Relaxed structures: BaPtN

One point defect at a time was put into BaPtN: N vacancy; Pt vacancy; O interstitial. The perfect cell has 24 atoms. Its lattice was held, and the atoms relaxed.

A neutral N vacancy in BaPtN (P42/mmc), 24-atom cell, relaxed in r2SCAN:
{"group": "Immm", "cell": {"a": 7.716, "b": 7.716, "c": 16.942}, "sites": [["Ba", "8m", 0.2409, 0.5, 0.1195], ["Ba", "8m", 0.2447, 0, 0.1223], ["N", "2b", 0, 0.5, 0.5], ["N", "2c", 0, 0, 0.5], ["N", "2d", 0, 0.5, 0], ["N", "8k", 0.25, 0.25, 0.25], ["Pt", "4g", 0, 0.2203, 0], ["Pt", "4h", 0, 0.2503, 0.5], ["Pt", "8l", 0, 0.2502, 0.2506]]}

A neutral N vacancy in BaPtN (P42/mmc), 24-atom cell, relaxed in PBEsol:
{"group": "Immm", "cell": {"a": 7.649, "b": 7.649, "c": 16.725}, "sites": [["Ba", "8m", 0.242, 0.5, 0.1203], ["Ba", "8m", 0.2441, 0, 0.1222], ["N", "2b", 0, 0.5, 0.5], ["N", "2c", 0, 0, 0.5], ["N", "2d", 0, 0.5, 0], ["N", "8k", 0.25, 0.25, 0.25], ["Pt", "4g", 0, 0.2236, 0], ["Pt", "4h", 0, 0.2502, 0.5], ["Pt", "8l", 0, 0.2505, 0.2506]]}

A neutral Pt vacancy in BaPtN (P42/mmc), 24-atom cell, relaxed in r2SCAN:
{"group": "Immm", "cell": {"a": 7.716, "b": 7.716, "c": 16.942}, "sites": [["Ba", "16o", 0.2446, 0.2521, 0.1232], ["N", "4g", 0, 0.2451, 0], ["N", "4h", 0, 0.2502, 0.5], ["N", "8m", 0.2498, 0, 0.2483], ["Pt", "2a", 0, 0, 0], ["Pt", "2b", 0, 0.5, 0.5], ["Pt", "2c", 0, 0, 0.5], ["Pt", "4i", 0, 0, 0.2491], ["Pt", "4j", 0, 0.5, 0.2515]]}

A neutral Pt vacancy in BaPtN (P42/mmc), 24-atom cell, relaxed in PBEsol:
{"group": "Immm", "cell": {"a": 7.649, "b": 7.649, "c": 16.725}, "sites": [["Ba", "16o", 0.244, 0.2524, 0.1229], ["N", "4g", 0, 0.247, 0], ["N", "4h", 0, 0.2502, 0.5], ["N", "8m", 0.2498, 0, 0.248], ["Pt", "2a", 0, 0, 0], ["Pt", "2b", 0, 0.5, 0.5], ["Pt", "2c", 0, 0, 0.5], ["Pt", "4i", 0, 0, 0.2488], ["Pt", "4j", 0, 0.5, 0.2522]]}

A neutral O interstitial in BaPtN (P42/mmc), 24-atom cell, relaxed in r2SCAN:
{"group": "I-4m2", "cell": {"a": 7.716, "c": 16.942}, "sites": [["Ba", "8g", 0.241, 0.241, 0], ["Ba", "8h", 0.2456, 0.2544, 0.75], ["N", "8i", 0, 0.2494, 0.6222], ["N", "8i", 0, 0.2519, 0.1336], ["O", "2a", 0, 0, 0], ["Pt", "4e", 0, 0, 0.1371], ["Pt", "4e", 0, 0, 0.3779], ["Pt", "4f", 0, 0.5, 0.1313], ["Pt", "4f", 0, 0.5, 0.6219]]}

A neutral O interstitial in BaPtN (P42/mmc), 24-atom cell, relaxed in PBEsol:
25
Lattice="0 7.6486 0 -7.6486 0 0 3.8243 3.8243 8.3625" pbc="T T T"
Pt -5.736 5.767 0.05
N -3.82 5.767 0.043
Pt -1.912 5.767 0.039
N -0.004 5.767 0.043
O -5.736 1.943 2.091
Ba -3.888 3.793 2.091
Ba 0.063 3.793 2.091
Ba -3.887 7.742 2.091
Ba 0.062 7.742 2.091
Pt -1.912 1.943 4.131
N -1.912 3.859 4.138
Pt -1.912 5.767 4.142
N -1.912 7.675 4.139
N 1.912 3.868 4.321
Pt 1.912 5.767 4.281
N 1.912 7.667 4.321
Pt 1.912 9.591 4.372
Ba -3.791 3.822 6.272
Ba -0.033 3.822 6.272
Ba -3.791 7.713 6.272
Ba -0.033 7.713 6.272
N -3.837 5.767 8.223
Pt -1.912 5.767 8.172
N 0.013 5.767 8.223
Pt 1.912 5.767 8.263
